Relaxed structures: Pt4SSe6Te

In Pt4SSe6Te, one S atom in 4 was replaced by N, As or Sb. All runs used one cell of 48 atoms, in which the atoms and the lattice relaxed.

Pt4SSe6Te (P1), relaxed in r2SCAN+rVV10:
48
Lattice="1.7344 -7.4972 -6.255 -1.7328 -7.4954 6.2533 -9.2715 1.8744 -5.9248" pbc="T T T"
Se -4.369 -5.623 -9.069
Pt -8.282 -7.496 -8.967
Pt -8.282 -3.748 -8.966
Pt -3.425 -7.497 -7.68
S -7.385 -9.37 -7.642
S -7.385 -5.622 -7.642
S -7.386 -1.874 -7.642
Se -2.469 -9.371 -6.303
Se -2.47 -5.622 -6.302
Pt -9.144 -9.37 -5.942
Se -5.24 -7.496 -5.931
Pt -9.144 -5.622 -5.942
Se -5.241 -3.748 -5.931
Pt -9.145 -1.874 -5.942
Se -8.22 -11.244 -4.517
Pt -4.278 -9.37 -4.548
Se -8.221 -7.496 -4.517
Te -0.095 -7.497 -4.513
Pt -4.278 -5.622 -4.547
Se -8.221 -3.748 -4.516
Pt -4.279 -1.874 -4.547
Se -8.221 0 -4.516
Se -3.324 -11.244 -3.152
Se -3.325 -7.496 -3.152
Se -3.325 -3.748 -3.151
Se -6.102 -9.37 -2.815
Se -6.103 -5.622 -2.815
Se -6.103 -1.874 -2.814
Pt -10.015 -7.496 -2.712
Pt -10.016 -3.747 -2.712
Se -0.854 -13.119 -1.365
Pt -5.159 -11.244 -1.427
Se -0.854 -9.371 -1.365
Pt -5.159 -7.496 -1.426
S -9.119 -5.621 -1.388
Se -0.855 -5.622 -1.364
Pt -5.159 -3.748 -1.426
Se -0.855 -1.874 -1.364
Se -4.203 -9.37 -0.049
Se -4.203 -5.622 -0.048
Se -6.974 -7.495 0.323
Pt -10.878 -5.621 0.312
Se -6.974 -3.747 0.323
Te -1.828 -11.244 1.74
Te -1.829 -7.496 1.741
Pt -6.012 -5.621 1.707
Te -1.829 -3.748 1.741
Se -5.058 -7.495 3.102

Pt4SSe6Te (P1), relaxed in rVV10:
48
Lattice="1.7793 -7.6865 -6.4034 -1.7802 -7.6871 6.4039 -9.0903 1.9213 -5.9482" pbc="T T T"
Se -4.237 -5.765 -9.217
Pt -8.1 -7.687 -9.066
Pt -8.1 -3.843 -9.066
Pt -3.277 -7.687 -7.796
S -7.198 -9.608 -7.713
S -7.198 -5.765 -7.713
S -7.198 -1.921 -7.714
Se -2.311 -9.608 -6.388
Se -2.311 -5.765 -6.388
Pt -8.99 -9.609 -5.977
Se -5.131 -7.687 -6.003
Pt -8.99 -5.766 -5.977
Se -5.131 -3.844 -6.003
Pt -8.99 -1.922 -5.977
Pt -4.153 -9.609 -4.588
Te -0.099 -7.686 -4.622
Pt -4.153 -5.765 -4.588
Pt -4.153 -1.922 -4.588
Se -8.049 -11.531 -4.517
Se -8.048 -7.687 -4.517
Se -8.048 -3.844 -4.517
Se -8.048 0 -4.517
Se -3.189 -11.53 -3.161
Se -3.189 -7.687 -3.161
Se -3.189 -3.844 -3.161
Se -6.017 -9.609 -2.813
Se -6.016 -5.766 -2.813
Se -6.016 -1.922 -2.813
Pt -9.88 -7.687 -2.662
Pt -9.88 -3.844 -2.662
Se -0.896 -13.452 -1.403
Pt -5.057 -11.531 -1.392
Se -0.896 -9.609 -1.403
Pt -5.057 -7.687 -1.392
Se -0.896 -5.765 -1.404
Pt -5.057 -3.844 -1.392
Se -0.896 -1.922 -1.404
S -8.978 -5.765 -1.31
Se -4.091 -9.609 0.016
Se -4.09 -5.765 0.015
Se -6.911 -7.688 0.4
Pt -10.77 -5.766 0.427
Se -6.911 -3.844 0.4
Te -1.879 -11.53 1.782
Te -1.879 -7.687 1.782
Pt -5.933 -5.766 1.816
Te -1.879 -3.843 1.782
Se -4.969 -7.687 3.242

N substituting for S in Pt4SSe6Te (P1), 1 in 4, relaxed in r2SCAN+rVV10:
48
Lattice="1.7259 -7.4706 -6.229 -1.727 -7.4717 6.2301 -9.2247 1.8677 -5.8994" pbc="T T T"
Se -4.368 -5.603 -9.041
Pt -8.163 -7.478 -8.919
Pt -8.16 -3.728 -8.92
Pt -3.431 -7.471 -7.65
S -7.298 -9.391 -7.586
S -7.278 -5.603 -7.589
S -7.298 -1.815 -7.585
Se -2.466 -9.336 -6.274
Se -2.481 -5.605 -6.264
Pt -9.057 -9.328 -5.895
Se -5.259 -7.48 -5.919
Pt -9.064 -5.603 -5.903
Se -5.258 -3.726 -5.918
Pt -9.058 -1.878 -5.896
Se -8.119 -11.219 -4.531
Pt -4.291 -9.346 -4.541
Te -0.02 -7.471 -4.481
Pt -4.303 -5.604 -4.536
Pt -4.284 -1.861 -4.541
Se -8.119 0.011 -4.531
Se -8.159 -7.438 -4.442
Se -8.161 -3.768 -4.441
Se -3.331 -7.476 -3.157
Se -3.329 -3.732 -3.158
Se -3.315 -11.202 -3.139
Se -6.106 -9.345 -2.81
Se -6.128 -5.603 -2.79
Se -6.102 -1.863 -2.813
Pt -9.967 -7.382 -2.636
Pt -9.968 -3.826 -2.636
N -9.411 -5.604 -1.461
Pt -5.158 -11.209 -1.422
Se -0.801 -9.338 -1.361
Pt -5.154 -7.473 -1.429
Se -0.8 -5.603 -1.363
Pt -5.153 -3.732 -1.429
Se -0.855 -13.063 -1.34
Se -0.853 -1.88 -1.343
Se -4.191 -9.343 -0.051
Se -4.186 -5.6 -0.058
Pt -10.777 -5.604 0.225
Se -6.975 -7.449 0.302
Se -6.975 -3.76 0.298
Te -1.835 -7.471 1.728
Pt -5.992 -5.603 1.696
Te -1.774 -11.193 1.765
Te -1.776 -3.75 1.766
Se -5.037 -7.475 3.093

N substituting for S in Pt4SSe6Te (P1), 1 in 4, relaxed in rVV10:
48
Lattice="1.77 -7.6543 -6.3765 -1.7716 -7.6549 6.3768 -9.1019 1.9129 -5.9391" pbc="T T T"
Se -4.255 -5.741 -9.189
Pt -8.06 -7.661 -9.042
Pt -8.058 -3.821 -9.042
Pt -3.297 -7.655 -7.767
S -7.181 -9.616 -7.677
S -7.165 -5.742 -7.686
S -7.181 -1.867 -7.677
Se -2.322 -9.569 -6.363
Se -2.334 -5.742 -6.353
Pt -8.973 -9.557 -5.951
Se -5.162 -7.663 -5.993
Pt -8.978 -5.742 -5.958
Se -5.165 -3.821 -5.993
Pt -8.973 -1.926 -5.952
Se -8.015 -11.494 -4.553
Pt -4.177 -9.576 -4.585
Te -0.038 -7.654 -4.604
Pt -4.187 -5.742 -4.579
Pt -4.174 -1.908 -4.587
Se -8.015 0.009 -4.553
Se -8.05 -7.621 -4.464
Se -8.051 -3.861 -4.462
Se -3.195 -11.482 -3.156
Se -3.206 -7.661 -3.169
Se -3.208 -3.821 -3.17
Se -6.035 -9.576 -2.817
Se -6.056 -5.741 -2.799
Se -6.033 -1.906 -2.816
Pt -9.894 -7.562 -2.604
Pt -9.895 -3.921 -2.604
Se -0.907 -13.383 -1.386
Pt -5.069 -11.485 -1.395
Se -0.859 -9.566 -1.402
Pt -5.069 -7.657 -1.404
N -9.353 -5.742 -1.408
Se -0.858 -5.742 -1.403
Pt -5.069 -3.823 -1.402
Se -0.905 -1.927 -1.388
Se -4.096 -9.571 0.004
Se -4.095 -5.738 -0.002
Pt -10.73 -5.742 0.31
Se -6.933 -7.635 0.37
Se -6.931 -3.848 0.369
Te -1.834 -11.461 1.803
Te -1.891 -7.654 1.767
Pt -5.932 -5.74 1.796
Te -1.835 -3.848 1.803
Se -4.964 -7.656 3.222

As substituting for S in Pt4SSe6Te (P1), 1 in 4, relaxed in r2SCAN+rVV10:
48
Lattice="1.737 -7.5178 -6.2708 -1.7377 -7.518 6.2709 -9.1711 1.8792 -5.9069" pbc="T T T"
Se -4.331 -5.628 -9.08
Pt -8.186 -7.513 -8.944
Pt -8.183 -3.765 -8.945
Pt -3.404 -7.517 -7.697
S -7.265 -9.375 -7.629
S -7.285 -5.639 -7.626
S -7.262 -1.903 -7.629
Se -2.447 -9.392 -6.32
Se -2.44 -5.646 -6.322
Pt -9.024 -9.405 -5.921
Se -5.198 -7.516 -5.935
Pt -9.026 -5.64 -5.913
Se -5.197 -3.764 -5.938
Pt -9.023 -1.872 -5.92
Pt -4.25 -9.394 -4.551
Pt -4.245 -5.64 -4.552
Pt -4.256 -1.883 -4.551
Se -8.13 -11.274 -4.469
Se -8.108 -7.534 -4.505
Te -0.156 -7.518 -4.475
Se -8.108 -3.745 -4.506
Se -8.13 -0.003 -4.467
Se -3.297 -11.276 -3.16
Se -3.299 -3.76 -3.152
Se -3.307 -7.516 -3.143
Se -6.062 -9.395 -2.807
Se -6.074 -5.641 -2.794
Se -6.071 -1.89 -2.81
Pt -9.865 -7.555 -2.687
Pt -9.865 -3.723 -2.688
Se -0.77 -13.186 -1.364
Pt -5.125 -11.275 -1.419
Pt -5.136 -7.517 -1.417
Pt -5.127 -3.761 -1.418
Se -0.768 -1.851 -1.364
Se -0.842 -9.403 -1.347
As -8.925 -5.639 -1.333
Se -0.838 -5.633 -1.347
Se -4.183 -9.392 -0.034
Se -4.175 -5.642 -0.032
Se -6.956 -7.502 0.331
Se -6.944 -3.772 0.323
Pt -10.755 -5.639 0.392
Te -1.858 -11.329 1.705
Pt -5.989 -5.637 1.719
Te -1.857 -3.707 1.704
Te -1.76 -7.518 1.808
Se -5.047 -7.519 3.109

As substituting for S in Pt4SSe6Te (P1), 1 in 4, relaxed in rVV10:
48
Lattice="1.7769 -7.6977 -6.4186 -1.7785 -7.6977 6.4181 -9.0898 1.9234 -5.9642" pbc="T T T"
Se -4.245 -5.763 -9.241
Pt -8.12 -7.693 -9.083
Pt -8.116 -3.855 -9.083
Pt -3.296 -7.698 -7.826
S -7.192 -9.601 -7.744
S -7.206 -5.775 -7.734
S -7.187 -1.947 -7.742
Se -2.329 -9.618 -6.416
Se -2.323 -5.777 -6.421
Pt -8.98 -9.632 -5.994
Se -5.131 -7.696 -6.025
Pt -8.98 -5.776 -5.985
Se -5.136 -3.852 -6.024
Pt -8.98 -1.916 -5.994
Pt -4.167 -9.618 -4.605
Te -0.173 -7.697 -4.586
Pt -4.161 -5.774 -4.609
Pt -4.168 -1.931 -4.604
Se -8.063 -11.547 -4.509
Se -8.041 -7.717 -4.543
Se -8.043 -3.832 -4.544
Se -8.063 -0.002 -4.507
Se -3.199 -11.544 -3.183
Se -3.205 -7.696 -3.173
Se -3.199 -3.853 -3.179
Se -6.017 -9.616 -2.821
Se -6.024 -5.778 -2.805
Se -6.023 -1.937 -2.821
Pt -9.841 -7.735 -2.677
Pt -9.843 -3.814 -2.679
Se -0.827 -13.5 -1.406
Pt -5.064 -11.544 -1.402
Se -0.898 -9.627 -1.39
Pt -5.065 -7.698 -1.396
Se -0.893 -5.768 -1.39
Pt -5.057 -3.853 -1.399
Se -0.824 -1.895 -1.407
As -8.883 -5.773 -1.297
Se -4.105 -9.621 0.013
Se -4.092 -5.777 0.017
Se -6.925 -7.682 0.398
Se -6.914 -3.866 0.387
Pt -10.752 -5.774 0.465
Te -1.918 -11.598 1.741
Te -1.92 -3.797 1.74
Te -1.823 -7.698 1.839
Pt -5.937 -5.773 1.817
Se -4.984 -7.701 3.235

Sb substituting for S in Pt4SSe6Te (P1), 1 in 4, relaxed in r2SCAN+rVV10:
48
Lattice="1.7389 -7.5305 -6.2845 -1.7403 -7.5309 6.2846 -9.2206 1.882 -5.9301" pbc="T T T"
Se -4.347 -5.635 -9.102
Pt -8.276 -7.521 -8.977
Pt -8.273 -3.776 -8.979
S -7.337 -9.369 -7.669
Pt -3.418 -7.53 -7.721
S -7.365 -5.649 -7.663
S -7.333 -1.928 -7.669
Se -2.443 -5.657 -6.354
Se -2.46 -9.405 -6.34
Pt -9.097 -9.427 -5.954
Se -5.201 -3.777 -5.951
Pt -9.094 -1.869 -5.953
Pt -9.1 -13.179 -5.865
Se -5.201 -7.523 -5.947
Pt -9.094 -5.65 -5.941
Pt -4.253 -9.4 -4.557
Pt -4.239 -5.65 -4.568
Se -8.171 -3.736 -4.55
Pt -4.263 -1.898 -4.556
Se -8.215 -11.289 -4.474
Se -8.171 -7.563 -4.549
Te -0.216 -7.53 -4.476
Se -8.213 -0.006 -4.471
Se -3.312 -11.296 -3.172
Se -3.304 -3.775 -3.153
Se -3.311 -7.521 -3.143
Se -6.07 -9.404 -2.814
Se -6.071 -5.653 -2.805
Se -6.083 -1.902 -2.816
Pt -9.923 -7.609 -2.732
Pt -9.923 -3.689 -2.733
Se -0.765 -13.219 -1.376
Pt -5.137 -11.294 -1.426
Pt -5.145 -7.53 -1.417
Pt -5.135 -3.77 -1.42
Se -0.763 -1.842 -1.376
Se -0.87 -9.42 -1.347
Sb -8.828 -5.649 -1.308
Se -0.865 -5.641 -1.346
Se -4.199 -9.41 -0.034
Se -4.186 -5.653 -0.026
Se -6.965 -7.524 0.341
Se -6.949 -3.769 0.33
Te -1.9 -11.369 1.682
Pt -6.005 -5.647 1.725
Te -1.898 -3.692 1.68
Te -1.757 -7.531 1.821
Se -5.069 -7.533 3.11

Sb substituting for S in Pt4SSe6Te (P1), 1 in 4, relaxed in rVV10:
48
Lattice="1.7793 -7.7122 -6.4328 -1.7817 -7.7121 6.432 -9.1381 1.9264 -5.9866" pbc="T T T"
Se -4.263 -5.771 -9.265
Pt -8.199 -7.704 -9.113
Pt -8.195 -3.867 -9.113
Pt -3.314 -7.712 -7.852
S -7.259 -9.603 -7.785
S -7.276 -5.785 -7.765
S -7.254 -1.97 -7.781
Se -2.331 -5.789 -6.455
Se -2.346 -9.633 -6.437
Pt -9.046 -9.657 -6.026
Se -5.141 -7.705 -6.041
Pt -9.04 -5.788 -6.01
Se -5.146 -3.865 -6.039
Pt -9.045 -1.912 -6.023
Pt -9.058 -13.497 -5.939
Pt -4.177 -9.625 -4.612
Se -8.101 -7.75 -4.582
Te -0.225 -7.711 -4.581
Pt -4.163 -5.785 -4.63
Se -8.102 -3.823 -4.584
Pt -4.177 -1.947 -4.609
Se -8.14 -11.568 -4.515
Se -8.139 -0.003 -4.511
Se -3.217 -11.562 -3.193
Se -3.212 -7.702 -3.177
Se -3.208 -3.871 -3.183
Se -6.03 -9.626 -2.827
Se -6.018 -5.793 -2.818
Se -6.039 -1.949 -2.829
Pt -9.902 -7.792 -2.723
Pt -9.903 -3.781 -2.725
Se -0.826 -13.534 -1.417
Pt -5.082 -11.564 -1.41
Se -0.917 -9.646 -1.388
Pt -5.073 -7.713 -1.396
Se -0.912 -5.778 -1.388
Pt -5.067 -3.862 -1.402
Se -0.822 -1.89 -1.416
Sb -8.792 -5.786 -1.275
Se -4.122 -9.643 0.013
Se -4.103 -5.788 0.023
Se -6.932 -7.708 0.411
Se -6.918 -3.862 0.397
Te -1.955 -11.644 1.717
Te -1.956 -3.78 1.718
Te -1.822 -7.713 1.847
Pt -5.953 -5.784 1.824
Se -5.007 -7.718 3.238
